BaSrIr2O6 (P3m1)

BaSrIr2O6 was modelled from BaIrO3 (P63mc) by replacing 50% of the Ba by Sr in an ordered pattern.

Method
The geometry is from r2SCAN (VASP, 520 eV cutoff) under symmetry constraints. Values from PBEsol (GPAW) and the machine-learned potential MACE-MPA-0 follow a separate relaxation.

Computing times, on virtual CPUs of a shared Intel Xeon server
Method | k-points | One run
r2SCAN (VASP) | 6×6×6 | not given
PBEsol (GPAW) | 6×6×6 | 4.3 min on 2 CPUs
rSCAN (Quantum ESPRESSO) | 6×6×6 | not given
MACE-MPA-0 | n/a | under 1 s on 1 CPU
One run is the wall time to compute the 10-atom cell from scratch, at fixed geometry with those k-points, plus any analysis of its bands, orbitals and charges, which differs between methods.

A machine-learned potential finds that this structure, once disturbed, distorts and gains at least 20 meV per atom. Optical values are for the mean permittivity over polarisations, from direct transitions, broadened by 0.1 eV or more, and lack excitons, local fields and phonons. They have a k-mesh of their own (10×10×10), which can leave them a few per cent off. Free electrons have Gaussian fillings of 0.2 eV here, and an assumed damping of 0.1 eV. In tests on transparent crystals, the index at 589 nm was typically 11% too high in PBEsol and 6% too high in r2SCAN. In tests on known metals, the reflectance of orange or red light was typically 5 points off, but up to 30 in coloured ones such as copper and gold. In tests on known crystals, the index and extinction at 193 nm were typically 0.1 off, and at times 0.6. The k-mesh alone can make changes of about 3% in the density of states, so its trend here is hardly resolved.

Properties
Formation energy (eV/atom): r2SCAN gives −1.784, PBEsol gives −1.656, MACE-MPA-0 gives −1.717
Volume per atom (Å³): r2SCAN gives 14.53, PBEsol gives 14.29, MACE-MPA-0 gives 14.73
Reflectance at 589 nm (%): r2SCAN gives 12.1, PBEsol gives 14.1
Refractive index at 589 nm: r2SCAN gives 2.06, PBEsol gives 2.20
Extinction coefficient at 193 nm: r2SCAN gives 1.58, PBEsol gives 1.28

It has no band gap in r2SCAN, and the states at the Fermi level are mainly Ir d and O p. In VASP, PBEsol gives an extinction coefficient at 193 nm of 1.44 (while in GPAW it gives 1.28). The hybrid HSE06 in the program VASP has no result, as it failed a test of convergence.

Stability
At 0 K, MACE-MPA-0 finds it unstable, with imaginary vibration at the zone centre (down to 99i cm⁻¹).

Structure
The crystal is trigonal (P3m1). Its primitive cell in extended XYZ format, in Å:
10
Lattice="5.695 0 0 -2.8475 4.932 0 0 0 5.1745" pbc="T T T"
O -1.484 4.145 3.068
O 2.848 3.37 0.46
O 1.484 4.145 3.068
O 4.342 0.781 0.46
O 0 1.575 3.068
O 1.353 0.781 0.46
Sr 0 3.288 5.002
Ba 2.848 1.644 2.607
Ir 0 0 4.342
Ir 0 0 1.756